Relaxed structures: AgInSe2

In AgInSe2, one In atom in 8 was replaced by Co or Mo. All runs used one cell of 32 atoms, in which the atoms and the lattice relaxed.

Co substituting for In in AgInSe2 (I-42d), 1 in 8, spin-polarized, relaxed in r2SCAN (VASP):
{"group": "I-4", "cell": {"a": 8.602, "c": 23.666}, "sites": [["Ag", "4e", 0, 0, 0.2524], ["Ag", "4f", 0, 0.5, 0.5049], ["Ag", "8g", 0.2405, 0.2512, 0.8777], ["Co", "2a", 0, 0, 0], ["In", "2b", 0, 0, 0.5], ["In", "2c", 0, 0.5, 0.25], ["In", "2d", 0, 0.5, 0.75], ["In", "8g", 0.2438, 0.7551, 0.8778], ["Se", "8g", 0.0001, 0.7495, 0.1875], ["Se", "8g", 0.0014, 0.75, 0.4379], ["Se", "8g", 0.003, 0.7701, 0.9434], ["Se", "8g", 0.0047, 0.2548, 0.6852]]}

Co substituting for In in AgInSe2 (I-42d), 1 in 8, spin-polarized, relaxed in PBEsol (VASP):
{"group": "I-4", "cell": {"a": 8.472, "c": 23.626}, "sites": [["Ag", "4e", 0, 0, 0.2536], ["Ag", "4f", 0, 0.5, 0.5049], ["Ag", "8g", 0.2403, 0.2499, 0.8781], ["Co", "2a", 0, 0, 0], ["In", "2b", 0, 0, 0.5], ["In", "2c", 0, 0.5, 0.25], ["In", "2d", 0, 0.5, 0.75], ["In", "8g", 0.2415, 0.7562, 0.8781], ["Se", "8g", 0.0009, 0.2538, 0.438], ["Se", "8g", 0.001, 0.2529, 0.6843], ["Se", "8g", 0.0015, 0.2266, 0.9453], ["Se", "8g", 0.0035, 0.7539, 0.1878]]}

Mo substituting for In in AgInSe2 (I-42d), 1 in 8, spin-polarized, relaxed in r2SCAN (VASP):
{"group": "I-4", "cell": {"a": 8.659, "c": 23.733}, "sites": [["Ag", "4e", 0, 0, 0.2522], ["Ag", "4f", 0, 0.5, 0.5004], ["Ag", "8g", 0.2418, 0.2438, 0.8764], ["In", "2b", 0, 0, 0.5], ["In", "2c", 0, 0.5, 0.25], ["In", "2d", 0, 0.5, 0.75], ["In", "8g", 0.2485, 0.2503, 0.6242], ["Mo", "2a", 0, 0, 0], ["Se", "8g", 0.0001, 0.2474, 0.4375], ["Se", "8g", 0.0022, 0.7447, 0.6858], ["Se", "8g", 0.0053, 0.2512, 0.1881], ["Se", "8g", 0.0054, 0.7665, 0.9424]]}

Mo substituting for In in AgInSe2 (I-42d), 1 in 8, spin-polarized, relaxed in PBEsol (VASP):
{"group": "I-4", "cell": {"a": 8.538, "c": 23.735}, "sites": [["Ag", "4e", 0, 0, 0.2526], ["Ag", "4f", 0, 0.5, 0.5007], ["Ag", "8g", 0.2428, 0.7568, 0.1236], ["In", "2b", 0, 0, 0.5], ["In", "2c", 0, 0.5, 0.25], ["In", "2d", 0, 0.5, 0.75], ["In", "8g", 0.2479, 0.2518, 0.6241], ["Mo", "2a", 0, 0, 0], ["Se", "8g", 0.0006, 0.7655, 0.9431], ["Se", "8g", 0.0025, 0.2508, 0.4377], ["Se", "8g", 0.0026, 0.2473, 0.1882], ["Se", "8g", 0.0066, 0.7476, 0.6856]]}
